In2Ga3B3N8 (Pm)

This crystal was built from In2Ga3Al3N8 (Pm; itself made from InGa3N4 by substitution) by replacing Al by B.

How was it computed?
Structure relaxed by r2SCAN in the program VASP. Also run on that structure: the hybrid PBE0@PBE (GPAW). Relaxed separately: PBEsol (VASP).

Computing times, on virtual CPUs of a shared Intel Xeon server
Method | k-points | One run
r2SCAN (VASP) | 5×8×3 | not given
PBEsol (VASP) | 5×8×3 | not given
PBE0@PBE (GPAW) | 3×5×2 | 3.5 min on 4 CPUs
One run is the wall time to compute the 16-atom cell from scratch, at fixed geometry with those k-points, plus any analysis of its bands, orbitals and charges, which differs between methods.

A machine-learned potential finds that this structure, once disturbed, distorts and gains at least 191 meV per atom.

Where are the atoms?
The crystal is monoclinic (Pm). Its primitive cell in POSCAR format:
In2Ga3B3N8
1.0
5.2817 0 -0.0059
0 3.0521 0
-0.0138 0 10.0726
N B Ga In
8 3 3 2
Direct
0.1648 0.5 0.1175
0.1344 0.5 0.5408
0.018 0 0.3328
0.9667 0 0.7929
0.6514 0 0.0797
0.7166 0 0.565
0.4595 0.5 0.3193
0.5346 0.5 0.768
0.1801 0.5 0.2689
0.9993 0 0.4883
0.7008 0 0.7219
0.1565 0.5 0.7263
0.6603 0 0.2645
0.503 0.5 0.5069
0.003 0 0.0086
0.4844 0.5 0.9821

What does the calculation predict?
Band gap (eV): r2SCAN gives 0.74, PBE0@PBE gives 2.22, PBEsol gives 0.37
Formation energy (eV/atom): r2SCAN gives −0.308, PBEsol gives −0.302
Volume per atom (Å³): r2SCAN gives 10.15, PBEsol gives 10.03
Harmonic-mean electron mass (m_e): r2SCAN gives 0.300, PBEsol gives 0.260
Harmonic-mean hole mass (m_e): r2SCAN gives 0.64, PBEsol gives 0.55

In r2SCAN the gap is direct; the valence edge is mainly N p.

What is known of its stability?
At 0 K, the machine-learned potential PET-OMAD-S finds it unstable, with imaginary vibration at the zone centre (down to 168i cm⁻¹).